Relaxed structures: Sr2SnS3

In Sr2SnS3, every Sn atom was replaced by Ge or Pb. Each began in the structure of Sr2SnS3, and the atoms and the lattice relaxed within its symmetry.

Sr2SnS3 (C2/c), relaxed in WC (SIESTA):
{"group": "C2/c", "cell": {"a": 13.304, "b": 5.935, "c": 8.402, "beta": 108.41}, "sites": [["S", "4e", 0, 0.0257, 0.75], ["S", "8f", 0.1658, 0.5, 0.0829], ["Sn", "4e", 0, 0.4951, 0.75], ["Sr", "8f", 0.1656, 0.0001, 0.5828]]}

Sr2GeS3 (C2/c), unstable to distortion according to a learned potential, relaxed in PBEsol (our DFT code):
{"group": "C2/c", "cell": {"a": 12.954, "b": 5.892, "c": 8.21, "beta": 108.48}, "sites": [["Ge", "4e", 0, 0.4755, 0.75], ["S", "4e", 0, 0.0673, 0.75], ["S", "8f", 0.1577, 0.4999, 0.579], ["Sr", "8f", 0.1679, 0.0003, 0.5839]]}

Sr2GeS3 (C2/c), unstable to distortion according to a learned potential, relaxed in WC (SIESTA):
{"group": "C2/c", "cell": {"a": 13.017, "b": 5.908, "c": 8.258, "beta": 108.49}, "sites": [["Ge", "4e", 0, 0.4766, 0.75], ["S", "4e", 0, 0.059, 0.75], ["S", "8f", 0.1581, 0.4998, 0.0792], ["Sr", "8f", 0.1678, 0.0004, 0.5838]]}

Sr2PbS3 (Immm), relaxed in PBEsol (our DFT code):
{"group": "Immm", "cell": {"a": 4.209, "b": 5.936, "c": 12.653}, "sites": [["Pb", "2c", 0, 0, 0.5], ["S", "2b", 0, 0.5, 0.5], ["S", "4j", 0, 0.5, 0.1682], ["Sr", "4i", 0, 0, 0.1655]]}

Sr2PbS3 (Immm), relaxed in r2SCAN (our DFT code):
{"group": "Immm", "cell": {"a": 4.261, "b": 6.01, "c": 12.802}, "sites": [["Pb", "2c", 0, 0, 0.5], ["S", "2b", 0, 0.5, 0.5], ["S", "4j", 0, 0.5, 0.168], ["Sr", "4i", 0, 0, 0.1655]]}

Sr2PbS3 (Immm), relaxed in WC (SIESTA):
{"group": "Immm", "cell": {"a": 4.228, "b": 5.962, "c": 12.702}, "sites": [["Pb", "2c", 0, 0, 0.5], ["S", "2b", 0, 0.5, 0.5], ["S", "4j", 0, 0.5, 0.1686], ["Sr", "4i", 0, 0, 0.1654]]}

Sr2GeS3 (C2/c), held on the lattice of Sr2SnS3, relaxed in HSE06 (our DFT code):
{"group": "C2/c", "cell": {"a": 13.392, "b": 6.022, "c": 8.455, "beta": 108.4}, "sites": [["Ge", "4e", 0, 0.4657, 0.25], ["S", "4e", 0, 0.0747, 0.25], ["S", "8f", 0.1603, 0.4999, 0.5803], ["Sr", "8f", 0.1686, 0.0006, 0.0843]]}

Sr2GeS3 (C2/c), held on the lattice of Sr2SnS3, relaxed in PBEsol (our DFT code):
{"group": "C2/c", "cell": {"a": 13.247, "b": 5.931, "c": 8.359, "beta": 108.39}, "sites": [["Ge", "4e", 0, 0.4694, 0.25], ["S", "4e", 0, 0.066, 0.25], ["S", "8f", 0.1588, 0.4997, 0.5795], ["Sr", "8f", 0.1678, 0.0007, 0.0838]]}

Sr2GeS3 (C2/c), held on the lattice of Sr2SnS3, relaxed in r2SCAN (our DFT code):
{"group": "C2/c", "cell": {"a": 13.401, "b": 6.033, "c": 8.462, "beta": 108.4}, "sites": [["Ge", "4e", 0, 0.4651, 0.25], ["S", "4e", 0, 0.0746, 0.25], ["S", "8f", 0.1607, 0.4998, 0.5805], ["Sr", "8f", 0.1684, 0.0007, 0.0841]]}

Sr2GeS3 (C2/c), held on the lattice of Sr2SnS3, relaxed in WC (SIESTA):
{"group": "C2/c", "cell": {"a": 13.305, "b": 5.935, "c": 8.402, "beta": 108.41}, "sites": [["Ge", "4e", 0, 0.4716, 0.75], ["S", "4e", 0, 0.0586, 0.75], ["S", "8f", 0.159, 0.4996, 0.0796], ["Sr", "8f", 0.1675, 0.0007, 0.5837]]}
